Relaxed structures: SrPdRuGe2

In SrPdRuGe2, a fraction x of the Ru atoms was replaced by Fe. Every composition used one cell of 10 atoms with 2 of these sites, and the atoms and the lattice relaxed.

SrPdRuGe2 (F222), relaxed in PBEsol (our DFT code):
{"group": "F222", "cell": {"a": 5.907, "b": 5.908, "c": 10.796}, "sites": [["Ge", "8g", 0, 0, 0.3709], ["Pd", "4c", 0.25, 0.25, 0.25], ["Ru", "4d", 0.25, 0.25, 0.75], ["Sr", "4a", 0, 0, 0]]}

SrPdRuGe2 (F222), relaxed in optB86b-vdW (VASP):
{"group": "F222", "cell": {"a": 5.962, "b": 5.963, "c": 10.904}, "sites": [["Ge", "8g", 0, 0, 0.3708], ["Pd", "4c", 0.25, 0.25, 0.25], ["Ru", "4d", 0.25, 0.25, 0.75], ["Sr", "4a", 0, 0, 0]]}

SrPdRuGe2 (F222), relaxed in vdW-DF2 (VASP):
{"group": "F222", "cell": {"a": 6.166, "b": 6.167, "c": 11.406}, "sites": [["Ge", "8g", 0, 0, 0.3674], ["Pd", "4c", 0.25, 0.25, 0.25], ["Ru", "4d", 0.25, 0.25, 0.75], ["Sr", "4a", 0, 0, 0]]}

SrPdRuGe2 (F222), relaxed in r2SCAN (our DFT code):
{"group": "F222", "cell": {"a": 5.948, "b": 5.949, "c": 10.952}, "sites": [["Ge", "8g", 0, 0, 0.3685], ["Pd", "4c", 0.25, 0.25, 0.25], ["Ru", "4d", 0.25, 0.25, 0.75], ["Sr", "4a", 0, 0, 0]]}

SrPdRuGe2 (started in F222), relaxed in HSE06 (our DFT code):
{"group": "I-4m2", "cell": {"a": 4.2, "c": 10.888}, "sites": [["Ge", "4e", 0, 0, 0.3683], ["Pd", "2d", 0, 0.5, 0.75], ["Ru", "2c", 0, 0.5, 0.25], ["Sr", "2a", 0, 0, 0]]}

Sr2Pd2FeRuGe4 (C222), spin-polarized, relaxed in optB86b-vdW (VASP):
{"group": "C222", "cell": {"a": 5.924, "b": 10.827, "c": 5.924}, "sites": [["Fe", "2c", 0, 0.5, 0.5], ["Ge", "8l", 0.2443, 0.3803, 0.2566], ["Pd", "2b", 0, 0.5, 0], ["Pd", "2d", 0, 0, 0.5], ["Ru", "2a", 0, 0, 0], ["Sr", "4k", 0.25, 0.25, 0.7526]]}

Sr2Pd2FeRuGe4 (C222), spin-polarized, relaxed in vdW-DF2 (VASP) (doubtful):
{"group": "C222", "cell": {"a": 6.257, "b": 10.997, "c": 6.255}, "sites": [["Fe", "2c", 0, 0.5, 0.5], ["Ge", "8l", 0.2457, 0.385, 0.2544], ["Pd", "2b", 0, 0.5, 0], ["Pd", "2d", 0, 0, 0.5], ["Ru", "2a", 0, 0, 0], ["Sr", "4k", 0.25, 0.25, 0.7511]]}

Sr2Pd2FeRuGe4 (C222), spin-polarized, relaxed in r2SCAN (our DFT code) (doubtful):
{"group": "C222", "cell": {"a": 6.021, "b": 10.68, "c": 6.03}, "sites": [["Fe", "2c", 0, 0.5, 0.5], ["Ge", "8l", 0.2479, 0.1195, 0.2467], ["Pd", "2b", 0, 0.5, 0], ["Pd", "2d", 0, 0, 0.5], ["Ru", "2a", 0, 0, 0], ["Sr", "4k", 0.25, 0.25, 0.7469]]}

SrPdFeGe2 (F222), spin-polarized, relaxed in PBEsol (our DFT code):
{"group": "F222", "cell": {"a": 6.001, "b": 6.004, "c": 10.294}, "sites": [["Fe", "4c", 0.25, 0.25, 0.25], ["Ge", "8g", 0, 0, 0.3667], ["Pd", "4d", 0.25, 0.25, 0.75], ["Sr", "4a", 0, 0, 0]]}

SrPdFeGe2 (F222), spin-polarized, relaxed in vdW-DF2 (VASP):
{"group": "F222", "cell": {"a": 6.324, "b": 6.329, "c": 10.772}, "sites": [["Fe", "4c", 0.25, 0.25, 0.25], ["Ge", "8g", 0, 0, 0.3611], ["Pd", "4d", 0.25, 0.25, 0.75], ["Sr", "4a", 0, 0, 0]]}

SrPdFeGe2 (F222), spin-polarized, relaxed in r2SCAN (our DFT code) (doubtful):
{"group": "F222", "cell": {"a": 6.077, "b": 6.082, "c": 10.471}, "sites": [["Fe", "4d", 0.25, 0.25, 0.75], ["Ge", "8g", 0, 0, 0.3727], ["Pd", "4c", 0.25, 0.25, 0.25], ["Sr", "4a", 0, 0, 0]]}
